Relaxed structures: MgTiZn2

In MgTiZn2, one Zn atom in 16 was replaced by Li, In or Hg. All runs used one cell of 32 atoms, in which the atoms and the lattice relaxed.

MgTiZn2 (P4/mmm), relaxed in r2SCAN:
{"group": "P4/mmm", "cell": {"a": 4.366, "c": 3.344}, "sites": [["Mg", "1a", 0, 0, 0], ["Ti", "1c", 0.5, 0.5, 0], ["Zn", "2e", 0, 0.5, 0.5]]}

MgTiZn2 (P4/mmm), relaxed in PBEsol:
{"group": "P4/mmm", "cell": {"a": 4.328, "c": 3.35}, "sites": [["Mg", "1a", 0, 0, 0], ["Ti", "1c", 0.5, 0.5, 0], ["Zn", "2e", 0, 0.5, 0.5]]}

MgTiZn2 (P4/mmm), relaxed in r2SCAN+D3(BJ)-ATM:
{"group": "P4/mmm", "cell": {"a": 4.344, "c": 3.329}, "sites": [["Mg", "1a", 0, 0, 0], ["Ti", "1c", 0.5, 0.5, 0], ["Zn", "2e", 0, 0.5, 0.5]]}

MgTiZn2 (P4/mmm), relaxed in HSE06:
{"group": "P4/mmm", "cell": {"a": 4.399, "c": 3.351}, "sites": [["Mg", "1a", 0, 0, 0], ["Ti", "1c", 0.5, 0.5, 0], ["Zn", "2e", 0, 0.5, 0.5]]}

Li substituting for Zn in MgTiZn2 (P4/mmm), 1 in 16, relaxed in r2SCAN:
{"group": "Immm", "cell": {"a": 8.776, "b": 8.805, "c": 13.251}, "sites": [["Li", "2b", 0, 0.5, 0.5], ["Mg", "8m", 0.2484, 0.5, 0.1255], ["Mg", "8m", 0.2487, 0.5, 0.3764], ["Ti", "8l", 0, 0.2456, 0.3725], ["Ti", "8l", 0, 0.2511, 0.1244], ["Zn", "2a", 0, 0, 0], ["Zn", "2c", 0, 0, 0.5], ["Zn", "2d", 0, 0.5, 0], ["Zn", "4i", 0, 0, 0.2468], ["Zn", "4j", 0, 0.5, 0.2541], ["Zn", "8k", 0.25, 0.25, 0.25], ["Zn", "8n", 0.2452, 0.2509, 0.5]]}

Li substituting for Zn in MgTiZn2 (P4/mmm), 1 in 16, relaxed in PBEsol:
{"group": "Immm", "cell": {"a": 8.701, "b": 8.731, "c": 13.268}, "sites": [["Li", "2a", 0, 0, 0], ["Mg", "8m", 0.2483, 0, 0.1234], ["Mg", "8m", 0.2485, 0, 0.3744], ["Ti", "8l", 0, 0.2489, 0.3755], ["Ti", "8l", 0, 0.2546, 0.1276], ["Zn", "2b", 0, 0.5, 0.5], ["Zn", "2c", 0, 0, 0.5], ["Zn", "2d", 0, 0.5, 0], ["Zn", "4i", 0, 0, 0.2462], ["Zn", "4j", 0, 0.5, 0.2532], ["Zn", "8k", 0.25, 0.25, 0.25], ["Zn", "8n", 0.2453, 0.2494, 0]]}

Li substituting for Zn in MgTiZn2 (P4/mmm), 1 in 16, relaxed in HSE06:
{"group": "Immm", "cell": {"a": 8.836, "b": 8.871, "c": 13.273}, "sites": [["Li", "2a", 0, 0, 0], ["Mg", "8m", 0.2473, 0, 0.1229], ["Mg", "8m", 0.2486, 0, 0.3744], ["Ti", "8l", 0, 0.249, 0.3753], ["Ti", "8l", 0, 0.254, 0.1277], ["Zn", "2b", 0, 0.5, 0.5], ["Zn", "2c", 0, 0, 0.5], ["Zn", "2d", 0, 0.5, 0], ["Zn", "4i", 0, 0, 0.2463], ["Zn", "4j", 0, 0.5, 0.2537], ["Zn", "8k", 0.25, 0.25, 0.25], ["Zn", "8n", 0.2454, 0.2497, 0]]}

In substituting for Zn in MgTiZn2 (P4/mmm), 1 in 16, relaxed in r2SCAN:
{"group": "Immm", "cell": {"a": 8.73, "b": 8.737, "c": 13.604}, "sites": [["In", "2d", 0, 0.5, 0], ["Mg", "8l", 0, 0.2427, 0.1299], ["Mg", "8l", 0, 0.2505, 0.3758], ["Ti", "8m", 0.2449, 0, 0.3715], ["Ti", "8m", 0.2488, 0.5, 0.3746], ["Zn", "2a", 0, 0, 0], ["Zn", "2b", 0, 0.5, 0.5], ["Zn", "2c", 0, 0, 0.5], ["Zn", "4i", 0, 0, 0.2512], ["Zn", "4j", 0, 0.5, 0.2511], ["Zn", "8k", 0.25, 0.25, 0.25], ["Zn", "8n", 0.2497, 0.2484, 0]]}

In substituting for Zn in MgTiZn2 (P4/mmm), 1 in 16, relaxed in PBEsol:
{"group": "Immm", "cell": {"a": 8.649, "b": 8.657, "c": 13.638}, "sites": [["In", "2d", 0, 0.5, 0], ["Mg", "8l", 0, 0.2428, 0.1297], ["Mg", "8l", 0, 0.2505, 0.3758], ["Ti", "8m", 0.2452, 0, 0.3716], ["Ti", "8m", 0.2489, 0.5, 0.3745], ["Zn", "2a", 0, 0, 0], ["Zn", "2b", 0, 0.5, 0.5], ["Zn", "2c", 0, 0, 0.5], ["Zn", "4i", 0, 0, 0.2512], ["Zn", "4j", 0, 0.5, 0.251], ["Zn", "8k", 0.25, 0.25, 0.25], ["Zn", "8n", 0.2497, 0.2482, 0]]}

In substituting for Zn in MgTiZn2 (P4/mmm), 1 in 16, relaxed in HSE06:
{"group": "Immm", "cell": {"a": 8.792, "b": 8.806, "c": 13.617}, "sites": [["In", "2d", 0, 0.5, 0], ["Mg", "8l", 0, 0.2428, 0.1295], ["Mg", "8l", 0, 0.2503, 0.3758], ["Ti", "8m", 0.2454, 0, 0.3715], ["Ti", "8m", 0.2489, 0.5, 0.3742], ["Zn", "2a", 0, 0, 0], ["Zn", "2b", 0, 0.5, 0.5], ["Zn", "2c", 0, 0, 0.5], ["Zn", "4i", 0, 0, 0.2514], ["Zn", "4j", 0, 0.5, 0.2514], ["Zn", "8k", 0.25, 0.25, 0.25], ["Zn", "8n", 0.2498, 0.2482, 0]]}

Hg substituting for Zn in MgTiZn2 (P4/mmm), 1 in 16, relaxed in r2SCAN:
{"group": "Immm", "cell": {"a": 8.769, "b": 8.792, "c": 13.412}, "sites": [["Hg", "2a", 0, 0, 0], ["Mg", "8m", 0.2468, 0.5, 0.3733], ["Mg", "8m", 0.2496, 0, 0.3748], ["Ti", "8l", 0, 0.2487, 0.374], ["Ti", "8l", 0, 0.2566, 0.1289], ["Zn", "2b", 0, 0.5, 0.5], ["Zn", "2c", 0, 0, 0.5], ["Zn", "2d", 0, 0.5, 0], ["Zn", "4i", 0, 0, 0.2509], ["Zn", "4j", 0, 0.5, 0.2511], ["Zn", "8k", 0.25, 0.25, 0.25], ["Zn", "8n", 0.2482, 0.2474, 0.5]]}

Hg substituting for Zn in MgTiZn2 (P4/mmm), 1 in 16, relaxed in PBEsol:
{"group": "Immm", "cell": {"a": 8.693, "b": 8.715, "c": 13.439}, "sites": [["Hg", "2a", 0, 0, 0], ["Mg", "8m", 0.2467, 0.5, 0.3733], ["Mg", "8m", 0.2496, 0, 0.3748], ["Ti", "8l", 0, 0.2487, 0.374], ["Ti", "8l", 0, 0.2565, 0.1289], ["Zn", "2b", 0, 0.5, 0.5], ["Zn", "2c", 0, 0, 0.5], ["Zn", "2d", 0, 0.5, 0], ["Zn", "4i", 0, 0, 0.2506], ["Zn", "4j", 0, 0.5, 0.251], ["Zn", "8k", 0.25, 0.25, 0.25], ["Zn", "8n", 0.2483, 0.2477, 0.5]]}

Hg substituting for Zn in MgTiZn2 (P4/mmm), 1 in 16, relaxed in r2SCAN+D3(BJ)-ATM:
{"group": "Immm", "cell": {"a": 8.726, "b": 8.749, "c": 13.349}, "sites": [["Hg", "2a", 0, 0, 0], ["Mg", "8m", 0.2467, 0.5, 0.3733], ["Mg", "8m", 0.2496, 0, 0.3748], ["Ti", "8l", 0, 0.2487, 0.3741], ["Ti", "8l", 0, 0.2567, 0.1289], ["Zn", "2b", 0, 0.5, 0.5], ["Zn", "2c", 0, 0, 0.5], ["Zn", "2d", 0, 0.5, 0], ["Zn", "4i", 0, 0, 0.2508], ["Zn", "4j", 0, 0.5, 0.2512], ["Zn", "8k", 0.25, 0.25, 0.25], ["Zn", "8n", 0.2483, 0.2475, 0.5]]}

Hg substituting for Zn in MgTiZn2 (P4/mmm), 1 in 16, relaxed in HSE06:
{"group": "Immm", "cell": {"a": 8.857, "b": 8.872, "c": 13.374}, "sites": [["Hg", "2a", 0, 0, 0], ["Mg", "8m", 0.2468, 0.5, 0.3738], ["Mg", "8m", 0.2497, 0, 0.3749], ["Ti", "8l", 0, 0.2483, 0.3728], ["Ti", "8l", 0, 0.2566, 0.1297], ["Zn", "2b", 0, 0.5, 0.5], ["Zn", "2c", 0, 0, 0.5], ["Zn", "2d", 0, 0.5, 0], ["Zn", "4i", 0, 0, 0.2508], ["Zn", "4j", 0, 0.5, 0.2511], ["Zn", "8k", 0.25, 0.25, 0.25], ["Zn", "8n", 0.2481, 0.2479, 0.5]]}
